Relaxed structures: HfZrSe3Te

Biaxial strain was applied to HfZrSe3Te in the (0001) plane. Positive strain is tensile. Indices refer to the conventional cell of the ordered crystal (P3m1). The atoms and the rest of the lattice relaxed, so that the only stress is the imposed one.

HfZrSe3Te (P3m1), -0.5% biaxial strain in the (0001) plane, relaxed in rev-vdW-DF2 (VASP):
{"group": "P3m1", "cell": {"a": 3.772, "c": 12.656}, "sites": [["Hf", "1a", 0, 0, 0.0145], ["Se", "1b", "1/3", "2/3", 0.1345], ["Se", "1b", "1/3", "2/3", 0.6216], ["Se", "1c", "2/3", "1/3", 0.3693], ["Te", "1c", "2/3", "1/3", 0.8648], ["Zr", "1a", 0, 0, 0.4954]]}

HfZrSe3Te (P3m1), -1% biaxial strain in the (0001) plane, relaxed in r2SCAN+D3(BJ) (VASP):
{"group": "P3m1", "cell": {"a": 3.775, "c": 12.738}, "sites": [["Hf", "1a", 0, 0, 0.0146], ["Se", "1b", "1/3", "2/3", 0.1318], ["Se", "1b", "1/3", "2/3", 0.6187], ["Se", "1c", "2/3", "1/3", 0.3715], ["Te", "1c", "2/3", "1/3", 0.8684], ["Zr", "1a", 0, 0, 0.495]]}

HfZrSe3Te (P3m1), -1% biaxial strain in the (0001) plane, relaxed in rev-vdW-DF2 (VASP):
{"group": "P3m1", "cell": {"a": 3.753, "c": 12.686}, "sites": [["Hf", "1a", 0, 0, 0.0146], ["Se", "1b", "1/3", "2/3", 0.135], ["Se", "1b", "1/3", "2/3", 0.6219], ["Se", "1c", "2/3", "1/3", 0.3689], ["Te", "1c", "2/3", "1/3", 0.8643], ["Zr", "1a", 0, 0, 0.4953]]}

HfZrSe3Te (P3m1), -1.5% biaxial strain in the (0001) plane, relaxed in r2SCAN+D3(BJ) (VASP):
{"group": "P3m1", "cell": {"a": 3.756, "c": 12.767}, "sites": [["Hf", "1a", 0, 0, 0.0146], ["Se", "1b", "1/3", "2/3", 0.1322], ["Se", "1b", "1/3", "2/3", 0.6191], ["Se", "1c", "2/3", "1/3", 0.3711], ["Te", "1c", "2/3", "1/3", 0.868], ["Zr", "1a", 0, 0, 0.495]]}

HfZrSe3Te (P3m1), -1.5% biaxial strain in the (0001) plane, relaxed in rev-vdW-DF2 (VASP):
{"group": "P3m1", "cell": {"a": 3.734, "c": 12.718}, "sites": [["Hf", "1a", 0, 0, 0.0147], ["Se", "1b", "1/3", "2/3", 0.1355], ["Se", "1b", "1/3", "2/3", 0.6222], ["Se", "1c", "2/3", "1/3", 0.3684], ["Te", "1c", "2/3", "1/3", 0.864], ["Zr", "1a", 0, 0, 0.4952]]}

HfZrSe3Te (P3m1), -1.5% biaxial strain in the (0001) plane, other dimensions held, relaxed in r2SCAN+D3(BJ) (VASP):
{"group": "P3m1", "cell": {"a": 3.756, "c": 12.683}, "sites": [["Hf", "1a", 0, 0, 0.0146], ["Se", "1b", "1/3", "2/3", 0.1329], ["Se", "1b", "1/3", "2/3", 0.6198], ["Se", "1c", "2/3", "1/3", 0.3704], ["Te", "1c", "2/3", "1/3", 0.8672], ["Zr", "1a", 0, 0, 0.495]]}

HfZrSe3Te (P3m1), -1.5% biaxial strain in the (0001) plane, other dimensions held, relaxed in rev-vdW-DF2 (VASP):
{"group": "P3m1", "cell": {"a": 3.734, "c": 12.635}, "sites": [["Hf", "1a", 0, 0, 0.0146], ["Se", "1b", "1/3", "2/3", 0.1362], ["Se", "1b", "1/3", "2/3", 0.623], ["Se", "1c", "2/3", "1/3", 0.3678], ["Te", "1c", "2/3", "1/3", 0.8632], ["Zr", "1a", 0, 0, 0.4953]]}
